Relaxed structures from a DFT study of interstitial Ar in ZrO2 (Pca21)

They can include metastable forms and reference structures, such as a clean host or a free molecule. Learned potentials proposed many of the starting structures, and made any amorphous part.

A periodic cell (ArO64Zr32, charge -2, net moment 2 μB), relaxed in DD-RSH-CAM:
97
Lattice="10.5722 0 0 5.2861 -10.1442 0 5.2861 0 -10.1948" pbc="T T T"
Zr 16.048 -3.889 -10.178
Zr 8.101 -1.203 -10.126
Ar 13.783 -8.251 -9.279
O 9.708 -0.246 -9.123
O 11.994 -5.218 -9.024
O 17.309 -5.217 -8.952
O 9.355 -4.896 -8.955
O 20.017 -9.987 -8.927
O 14.63 -5.079 -8.93
O 12.17 -0.079 -8.943
O 6.758 -0.174 -8.814
O 11.243 -7.864 -8.476
O 16.4 -7.933 -8.375
O 8.592 -7.261 -8.417
O 5.981 -2.881 -8.372
O 11.311 -2.862 -8.446
O 8.628 -2.288 -8.388
O 13.951 -2.275 -8.422
Zr 10.386 -6.214 -7.705
Zr 13.051 -3.965 -7.687
Zr 18.359 -8.936 -7.643
Zr 7.736 -3.909 -7.648
Zr 10.441 -1.264 -7.599
Zr 5.119 -1.2 -7.631
Zr 15.619 -6.281 -7.492
Zr 12.671 -8.845 -7.16
O 13.618 -6.965 -7.178
O 9.066 -10 -6.394
O 14.359 -9.989 -6.395
O 6.46 -5.252 -6.399
O 11.721 -5.202 -6.421
O 9.1 -4.911 -6.402
O 11.749 -0.179 -6.389
O 14.464 -4.747 -6.331
O 6.401 -0.285 -6.198
O 17.773 -7.952 -5.907
O 9.871 -7.259 -5.937
O 12.436 -2.85 -5.923
O 7.195 -2.899 -5.832
O 4.543 -2.202 -5.844
O 9.804 -2.245 -5.829
O 15.324 -7.176 -5.536
O 12.51 -8.124 -5.23
Zr 8.085 -6.287 -5.15
Zr 16.009 -9.002 -5.096
Zr 13.446 -6.29 -5.13
Zr 5.428 -3.885 -5.096
Zr 10.731 -3.899 -5.094
Zr 8.062 -1.201 -5.073
Zr 13.364 -1.238 -5.124
Zr 10.609 -8.904 -4.959
O 6.738 -5.287 -3.864
O 12.022 -5.244 -3.874
O 9.34 -4.927 -3.859
O 9.327 -10.088 -3.822
O 14.643 -9.992 -3.829
O 14.675 -4.944 -3.814
O 11.994 -0.21 -3.834
O 6.697 -0.227 -3.742
O 8.723 -7.444 -3.542
O 5.993 -8.008 -3.351
O 3.359 -2.289 -3.363
O 6.012 -2.87 -3.328
O 11.287 -2.873 -3.309
O 8.67 -2.209 -3.288
O 13.932 -7.253 -3.18
O 11.203 -8.003 -3.087
Zr 7.739 -8.966 -2.59
Zr 13.025 -8.953 -2.589
Zr 5.134 -6.341 -2.566
Zr 7.748 -3.895 -2.609
Zr 13.057 -3.928 -2.564
Zr 5.105 -1.22 -2.555
Zr 10.354 -6.254 -2.541
Zr 10.405 -1.204 -2.526
O 6.413 -5.105 -1.354
O 14.401 -9.955 -1.291
O 9.102 -9.944 -1.288
O 11.781 -5.255 -1.301
O 3.821 -4.922 -1.289
O 9.239 -4.618 -1.263
O 6.484 -0.211 -1.265
O 1.208 -0.131 -1.244
O 7.052 -7.742 -1.061
O 9.826 -7.194 -0.841
O 1.917 -2.868 -0.753
O 7.202 -2.829 -0.771
O 4.504 -2.262 -0.848
O 12.5 -7.962 -0.71
O 4.542 -7.273 -0.73
O 9.913 -2.127 -0.705
Zr 8.042 -6.053 -0.328
Zr 10.819 -9.003 -0.052
Zr 5.43 -8.943 -0.01
Zr 13.356 -6.247 -0.03
Zr 5.412 -3.847 -0.025
Zr 8.12 -1.202 -0.004

A periodic cell (ArO64Zr32, charge +1, net moment 1 μB), relaxed in DD-RSH-CAM:
97
Lattice="10.5722 0 0 5.2861 -10.1442 0 5.2861 0 -10.1948" pbc="T T T"
Zr 18.634 -6.283 -10.177
Zr 10.671 -3.778 -10.17
Zr 16.025 -3.842 -10.184
Zr 10.641 -9.008 -10.136
O 12.584 -8.165 -9.705
Zr 13.671 -6.263 -9.744
O 14.648 -9.969 -8.957
O 12.087 -5.227 -8.953
O 12.011 -0.156 -8.952
O 19.924 -10.001 -8.919
O 17.386 -5.221 -8.91
O 9.401 -4.89 -8.928
O 6.652 -0.316 -8.913
O 14.825 -4.933 -8.786
O 16.612 -7.915 -8.478
O 8.697 -7.309 -8.465
O 8.7 -2.225 -8.497
O 6.03 -2.882 -8.404
O 11.335 -2.831 -8.382
O 13.966 -2.243 -8.426
O 11.194 -8.009 -8.251
O 14.071 -7.211 -8.013
Zr 13.014 -8.996 -7.679
Zr 18.34 -8.954 -7.668
Zr 7.785 -3.834 -7.663
Zr 10.384 -6.181 -7.639
Zr 13.072 -3.849 -7.595
Zr 5.145 -1.208 -7.648
Zr 10.401 -1.18 -7.645
Zr 15.874 -6.323 -7.46
O 9.107 -9.984 -6.402
O 14.39 -9.987 -6.399
O 11.76 -5.225 -6.383
O 9.138 -4.895 -6.366
O 11.77 -0.152 -6.419
O 6.461 -0.123 -6.385
O 6.543 -5.166 -6.332
O 14.429 -4.889 -6.328
O 17.708 -7.843 -6.008
O 9.839 -7.276 -5.96
O 12.462 -2.886 -5.857
O 7.192 -2.796 -5.917
O 4.547 -2.244 -5.9
O 9.837 -2.222 -5.88
O 12.494 -7.933 -5.834
O 15.192 -7.222 -5.691
Zr 13.407 -1.252 -5.184
Zr 15.996 -8.97 -5.111
Zr 10.734 -8.885 -5.115
Zr 8.106 -6.274 -5.108
Zr 13.364 -6.251 -5.123
Zr 5.462 -3.87 -5.091
Zr 10.7 -3.887 -5.073
Zr 8.074 -1.185 -5.09
O 9.397 -10.077 -3.908
O 12.011 -0.281 -3.923
O 14.664 -9.994 -3.832
O 6.745 -5.266 -3.824
O 12.006 -5.241 -3.827
O 9.369 -4.974 -3.775
O 14.635 -4.857 -3.823
O 6.738 -0.131 -3.846
O 8.776 -7.507 -3.57
O 6.03 -8.015 -3.417
O 6.054 -2.795 -3.405
O 11.304 -7.914 -3.303
O 13.914 -7.27 -3.306
O 11.256 -2.87 -3.311
O 3.361 -2.225 -3.342
O 8.655 -2.22 -3.31
Zr 7.842 -9.181 -2.828
Zr 13.046 -8.954 -2.57
Zr 5.007 -6.219 -2.612
Zr 13.018 -3.867 -2.559
Zr 5.147 -1.215 -2.587
Zr 10.425 -6.266 -2.522
Zr 7.724 -3.87 -2.481
Zr 10.377 -1.202 -2.546
Ar 7.305 -6.967 -1.645
O 6.131 -4.845 -1.464
O 9.087 -9.947 -1.354
O 6.493 -10.11 -1.34
O 14.381 -9.987 -1.28
O 11.669 -5.208 -1.267
O 3.659 -4.984 -1.296
O 6.462 -0.156 -1.309
O 9.053 -4.881 -1.151
O 12.483 -7.921 -0.799
O 4.668 -7.307 -0.784
O 1.875 -2.786 -0.802
O 7.186 -2.775 -0.762
O 4.518 -2.182 -0.824
O 9.856 -2.177 -0.762
O 9.805 -7.32 -0.719
Zr 10.757 -8.986 -0.026
Zr 8.077 -1.181 -0.002
Zr 2.784 -1.143 -0.029

A periodic cell (ArO64Zr32, charge +3, atomic moments summing to 0.9 μB), relaxed in r2SCAN:
97
Lattice="10.5722 0 0 5.2861 -10.1442 0 5.2861 0 -10.1948" pbc="T T T"
Zr 18.668 -6.266 -10.158
Zr 13.493 -1.284 -10.174
Zr 8.085 -1.162 -10.176
Zr 16.216 -9.399 -10.06
Zr 10.762 -8.953 -10.147
Zr 13.071 -6.082 -10.086
Zr 16.021 -3.89 -10.115
Zr 10.615 -3.802 -10.115
O 14.651 -10.008 -8.856
O 19.936 -9.977 -8.901
O 17.222 -5.328 -8.885
O 9.279 -4.91 -8.889
O 14.554 -4.894 -8.91
O 6.718 -0.181 -8.9
O 11.854 -5.203 -8.826
O 12.037 -0.362 -8.831
O 11.265 -7.94 -8.356
O 8.622 -2.231 -8.362
O 16.521 -8.075 -8.273
O 8.615 -7.271 -8.342
O 13.851 -7.212 -8.302
O 5.984 -2.929 -8.327
O 13.955 -2.229 -8.335
O 11.215 -2.914 -8.233
Zr 13.07 -8.948 -7.628
Zr 18.326 -8.943 -7.608
Zr 10.349 -6.267 -7.589
Zr 15.653 -6.288 -7.587
Zr 7.742 -3.912 -7.609
Zr 13.039 -3.871 -7.593
Zr 5.126 -1.214 -7.645
Zr 10.357 -1.225 -7.521
O 9.133 -9.988 -6.388
O 6.52 -0.25 -6.381
O 14.398 -9.944 -6.301
O 6.479 -5.272 -6.322
O 11.782 -5.274 -6.328
O 9.131 -4.898 -6.342
O 14.424 -4.88 -6.341
O 11.778 -0.185 -6.317
O 12.455 -7.95 -5.856
O 7.215 -7.95 -5.77
O 9.782 -7.297 -5.824
O 15.112 -7.251 -5.76
O 7.216 -2.886 -5.768
O 12.498 -2.854 -5.788
O 4.566 -2.163 -5.77
O 9.812 -2.147 -5.72
Zr 10.688 -9.06 -5.272
Zr 16.013 -8.957 -5.072
Zr 13.342 -6.26 -5.095
Zr 8.024 -6.229 -5.058
Zr 5.424 -3.875 -5.077
Zr 10.744 -3.838 -5.146
Zr 13.355 -1.156 -5.071
Zr 8.044 -1.17 -5.02
O 9.243 -4.676 -3.865
O 11.967 -10.129 -3.799
O 9.344 -9.858 -3.832
O 14.667 -9.942 -3.765
O 11.142 -7.564 -3.765
O 6.664 -5.223 -3.756
O 11.966 -5.159 -3.822
O 14.595 -4.86 -3.788
O 11.999 -0.151 -3.785
O 5.978 -2.8 -3.258
O 6.004 -7.908 -3.241
O 13.812 -7.257 -3.213
O 8.688 -7.135 -3.156
O 11.258 -2.879 -3.247
O 3.34 -2.11 -3.21
O 8.574 -2.079 -3.127
Zr 10.339 -5.865 -2.674
Zr 5.105 -1.099 -2.578
Zr 7.768 -8.891 -2.538
O 11.196 -7.955 -2.474
Zr 5.069 -6.226 -2.532
Zr 7.676 -3.799 -2.502
Zr 13.063 -3.829 -2.515
Zr 10.469 -1.168 -2.534
Zr 13.214 -9.031 -2.427
O 11.746 -5.247 -1.254
O 9.075 -4.921 -1.265
O 6.672 -0.368 -1.268
O 1.296 -0.14 -1.253
O 14.543 -9.977 -1.217
O 9.268 -9.839 -1.238
O 6.371 -5.199 -1.212
O 3.808 -4.859 -1.228
O 7.291 -7.878 -0.681
O 4.552 -7.278 -0.72
O 1.945 -2.873 -0.672
O 9.916 -2.215 -0.699
O 4.607 -2.08 -0.695
O 7.226 -2.973 -0.565
O 12.533 -8.104 -0.521
Ar 10.043 -7.138 -0.328
